Relaxed structures: CuAsTe3

Films of CuAsTe3 were cut with (010), (100) or (110) faces. Each has the bulk's composition, and bare surfaces. Indices refer to the conventional cell of the ordered crystal (Cmc21). The in-plane lattice was held at the bulk's, and all atoms relaxed.

CuAsTe3 (Cmc21), relaxed in r2SCAN:
{"group": "Cmc2_1", "cell": {"a": 4.259, "b": 18.915, "c": 7.049}, "sites": [["As", "4a", 0, 0.3379, 0.5397], ["Cu", "4a", 0, 0.0547, 0.4979], ["Te", "4a", 0, 0.0699, 0.1372], ["Te", "4a", 0, 0.2696, 0.9005], ["Te", "4a", 0, 0.389, 0.1297]]}

The (010) surface of CuAsTe3 (Cmc21), 9.3 Å film, relaxed in r2SCAN:
10
Lattice="7.043 0 0 0 4.2602 0 0 0 21.7345" pbc="T T F"
Te 0.572 0 6.713
As 2.965 0 7.689
Te 6.193 0 9.048
Te 2.695 2.13 9.413
Cu 0.217 2.13 9.991
Cu 3.738 2.13 11.743
Te 6.217 2.13 12.322
Te 2.672 0 12.687
As 6.486 0 14.046
Te 4.093 0 15.022

The (010) surface of CuAsTe3 (Cmc21), 9.3 Å film, relaxed in PBEsol:
10
Lattice="6.9334 0 0 0 4.2333 0 0 0 21.7345" pbc="T T F"
Te 0.581 0 6.73
As 2.985 0 7.757
Te 6.063 0 9.04
Te 2.639 2.117 9.432
Cu 0.177 2.117 9.987
Cu 3.644 2.117 11.747
Te 6.106 2.117 12.302
Te 2.597 0 12.695
As 6.451 0 13.977
Te 4.048 0 15.005

The (100) surface of CuAsTe3 (Cmc21), 8.5 Å film, relaxed in r2SCAN:
40
Lattice="7.043 0 0 0 18.9125 0 0 0 19.35" pbc="T T F"
Te 0.001 4.164 5.947
Te 3.522 14.749 5.947
Te 6.208 8.023 6.154
Te 2.687 10.89 6.154
Cu 4.147 9.078 7.142
Cu 0.625 9.835 7.142
Te 6.032 1.939 7.222
Te 2.51 16.973 7.222
As 3.498 2.825 7.275
As 7.019 16.087 7.275
Te 2.51 7.152 7.728
Te 6.031 11.761 7.728
As 6.784 6.075 7.846
As 3.263 12.837 7.846
Te 4.1 5.024 8.694
Te 0.579 13.888 8.694
Te 2.58 1.268 9.249
Te 6.102 17.645 9.249
Cu 7.032 1.17 9.503
Cu 3.51 17.742 9.503
Cu 3.51 8.286 9.847
Cu 7.032 10.626 9.847
Te 6.102 8.189 10.101
Te 2.58 10.724 10.101
Te 0.579 4.432 10.656
Te 4.1 14.48 10.656
As 3.263 3.381 11.504
As 6.784 15.532 11.504
Te 6.031 2.304 11.622
Te 2.51 16.608 11.622
As 7.019 6.631 12.075
Te 2.51 7.517 12.128
Te 6.032 11.396 12.128
As 3.498 12.282 12.075
Cu 0.625 0.379 12.208
Cu 4.147 18.534 12.208
Te 2.687 1.434 13.196
Te 6.208 17.479 13.196
Te 3.522 5.293 13.403
Te 0.001 13.62 13.403

The (100) surface of CuAsTe3 (Cmc21), 8.5 Å film, relaxed in PBEsol:
40
Lattice="6.9334 0 0 0 18.5985 0 0 0 19.35" pbc="T T F"
Te 6.03 7.839 6.336
Te 2.563 10.759 6.336
Te 0.452 3.947 6.389
Te 3.919 14.651 6.389
As 3.318 2.881 7.24
As 6.785 15.717 7.24
Te 5.898 1.807 7.329
Te 2.431 16.792 7.329
Cu 4.168 9.126 7.43
Cu 0.701 9.473 7.43
Te 2.343 7.193 7.652
Te 5.809 11.406 7.652
As 6.739 5.978 8.13
As 3.272 12.62 8.13
Te 3.987 4.989 8.716
Te 0.521 13.61 8.716
Te 2.444 1.297 9.247
Te 5.911 17.301 9.247
Cu 6.846 1.113 9.567
Cu 3.379 17.486 9.567
Cu 3.379 8.186 9.783
Cu 6.846 10.412 9.783
Te 5.911 8.002 10.103
Te 2.444 10.597 10.103
Te 0.521 4.311 10.633
Te 3.987 14.288 10.633
As 3.272 3.321 11.22
As 6.739 15.277 11.22
Te 5.809 2.107 11.698
Te 2.343 16.492 11.698
Cu 0.701 0.173 11.92
Cu 4.168 18.425 11.92
Te 2.431 7.493 12.021
Te 5.898 11.106 12.021
As 6.785 6.418 12.11
As 3.318 12.18 12.11
Te 2.563 1.46 13.014
Te 3.919 5.352 12.961
Te 0.452 13.247 12.961
Te 6.03 17.139 13.014

The (110) surface of CuAsTe3 (Cmc21), 12.4 Å film, relaxed in r2SCAN:
30
Lattice="7.043 0 0 0 9.6931 0 0 0 24.455" pbc="T T F"
Te 3.774 5.863 6.695
Te 2.48 8.256 7.05
As 7.029 7.301 7.352
Te 2.742 2.324 7.609
Te 6.001 9.433 8.637
Cu 3.176 0.224 8.94
Te 6.174 3.483 8.941
As 3.472 4.436 9.01
Cu 0.833 1.46 9.057
Te 0.62 5.79 9.432
Te 4.102 6.964 11.066
As 6.568 8.247 11.167
Cu -0.001 2.746 11.308
Te 2.504 9.238 11.272
Te 2.538 3.086 11.809
Te 6.06 0.733 12.646
Cu 3.521 1.073 13.147
Te 6.025 4.274 13.183
As 3.047 5.265 13.288
Te 0.581 6.549 13.389
Te 4.142 7.722 15.023
Cu 4.355 2.359 15.398
As 6.993 9.076 15.445
Te 2.653 0.336 15.514
Cu 6.698 3.595 15.515
Te 2.479 4.079 15.818
Te 6.263 1.495 16.846
As 3.507 6.211 17.103
Te 6.002 5.256 17.405
Te 0.253 7.649 17.76

The (110) surface of CuAsTe3 (Cmc21), 12.4 Å film, relaxed in PBEsol:
30
Lattice="6.9334 0 0 0 9.5371 0 0 0 24.455" pbc="T T F"
Te 4.003 5.896 6.968
Te 2.464 8.18 7.151
As 6.784 7.225 7.459
Te 2.619 2.346 7.714
Te 5.906 9.386 8.804
Cu 3.293 0.231 8.953
Te 6.055 3.376 8.957
As 3.459 4.378 9.195
Cu 1.033 1.357 9.458
Te 0.599 5.728 9.514
Te 3.949 6.845 11.016
Cu 6.806 2.64 11.31
As 6.468 8.027 11.268
Te 2.314 9.215 11.267
Te 2.385 3.038 11.718
Te 5.852 0.72 12.737
Cu 3.339 1.118 13.145
Te 5.78 4.079 13.188
As 3.001 5.267 13.187
Te 0.483 6.449 13.439
Te 4.066 7.567 14.941
Cu 4.499 2.401 14.997
As 6.925 8.917 15.26
Te 2.589 0.382 15.498
Cu 6.76 3.526 15.502
Te 2.44 3.909 15.651
Te 6.086 1.411 16.741
As 3.317 6.069 16.996
Te 5.93 5.114 17.304
Te 0.536 7.398 17.487
